Sr2PN (Cm)

Sr2PN was modelled from SrN (C2/m) by replacing 50% of the N by P in an ordered pattern.

How was it computed?
We optimised the atoms and lattice with plane-wave r2SCAN, keeping the symmetry. For comparison we relaxed it with the hybrid HSE06, PBEsol and the machine-learned potential PET-OMAD-S.

Computing times, on virtual CPUs of a shared AMD EPYC server
Method | k-points | One run
r2SCAN | 10×10×5 | 3.4 min on 1 CPU
PBEsol | 10×10×5 | 1.7 min on 1 CPU
r2SCAN+SOC | 10×10×5 | 2.1 min on 4 CPUs
HSE06 | 8×8×4 | 91 s on 6 CPUs
HISS | 8×8×4 | 82 s on 6 CPUs
PET-OMAD-S | n/a | 1.2 s on 1 CPU
One run is the wall time to compute the 8-atom cell from scratch, at fixed geometry with those k-points, plus any analysis of its bands, orbitals and charges, which differs between methods.

A machine-learned potential finds that this structure, once disturbed, distorts and gains at least 34 meV per atom. The formation energy's elemental references include orthorhombic P. HSE06 tends to make a metal's bands too wide and its moments too large, so a GGA is often nearer to measurement. The density of states is a broadened average over interpolated bands, and can be 20% or more from the value at the Fermi level itself.

Where are the atoms?
The crystal is monoclinic (Cm). Its primitive cell in extended XYZ format, in Å:
8
Lattice="7.6502 -1.9208 0.0393 7.6502 1.9208 0.0393 -0.5871 0 7.2857" pbc="T T T"
N 3.901 0 5.764
N 6.905 0 3.074
P 11.041 0 1.868
P 7.505 0 4.601
Sr 1.335 0 2.731
Sr 12.696 0 4.39
Sr 5.457 0 0.795
Sr 10.013 0 6.233

What does the calculation predict?
Property | r2SCAN | HSE06 | PBEsol | PET-OMAD-S
Formation energy (eV/atom) | −0.743 | −0.552 | −0.650 | −0.670
Volume per atom (Å³) | 26.78 | 26.84 | 25.54 | 25.90
Bulk modulus (GPa) | n/a | n/a | 35 | n/a
Density of states within 0.4 eV of E_F (states/eV per atom) | 0.50 | 0.40 | 0.48 | n/a
Shear modulus (GPa) | n/a | n/a | 16 | n/a
Debye temperature from elasticity (K) | n/a | n/a | 238 | n/a

It has no band gap in r2SCAN, and the states at the Fermi level are mainly P p and N p. It has none in HSE06 or HISS either.

What is known of its stability?
At 0 K, r2SCAN finds no imaginary vibration at the zone centre, though PET-OMAD-S finds almost no stiffness against one strain.